Relaxed structures: Hf2ZrV

Biaxial strain was applied to Hf2ZrV in the (001) plane. Positive strain is tensile. Indices refer to the conventional cell of the ordered crystal (Imm2). The atoms and the rest of the lattice relaxed, so that the only stress is the imposed one.

Hf2ZrV (Imm2), -1% biaxial strain in the (001) plane, spin-polarized, relaxed in PBE (VASP):
{"group": "Imm2", "cell": {"a": 3.347, "b": 9.745, "c": 5.007}, "sites": [["Hf", "4d", 0, 0.2243, 0.3901], ["V", "2b", 0, 0.5, 0.9624], ["Zr", "2a", 0, 0, 0.924]]}

Hf2ZrV (Imm2), -0.5% biaxial strain in the (001) plane, spin-polarized, relaxed in PBE (VASP):
{"group": "Imm2", "cell": {"a": 3.364, "b": 9.794, "c": 4.972}, "sites": [["Hf", "4d", 0, 0.2239, 0.3931], ["V", "2b", 0, 0.5, 0.9584], ["Zr", "2a", 0, 0, 0.9221]]}

Hf2ZrV (Imm2), +0.5% biaxial strain in the (001) plane, spin-polarized, relaxed in PBE (VASP):
{"group": "Imm2", "cell": {"a": 3.398, "b": 9.892, "c": 4.907}, "sites": [["Hf", "4d", 0, 0.2235, 0.4002], ["V", "2b", 0, 0.5, 0.9469], ["Zr", "2a", 0, 0, 0.9193]]}

Hf2ZrV (Imm2), +1% biaxial strain in the (001) plane, spin-polarized, relaxed in PBE (VASP):
{"group": "Imm2", "cell": {"a": 3.415, "b": 9.941, "c": 4.871}, "sites": [["Hf", "4d", 0, 0.2237, 0.5838], ["V", "2b", 0, 0.5, 0.0826], ["Zr", "2a", 0, 0, 0.0832]]}

Hf2ZrV (Imm2), +1% biaxial strain in the (001) plane, other dimensions held, spin-polarized, relaxed in PBE (VASP):
{"group": "Imm2", "cell": {"a": 3.415, "b": 9.941, "c": 4.939}, "sites": [["Hf", "4d", 0, 0.2233, 0.5991], ["V", "2b", 0, 0.5, 0.0538], ["Zr", "2a", 0, 0, 0.0812]]}
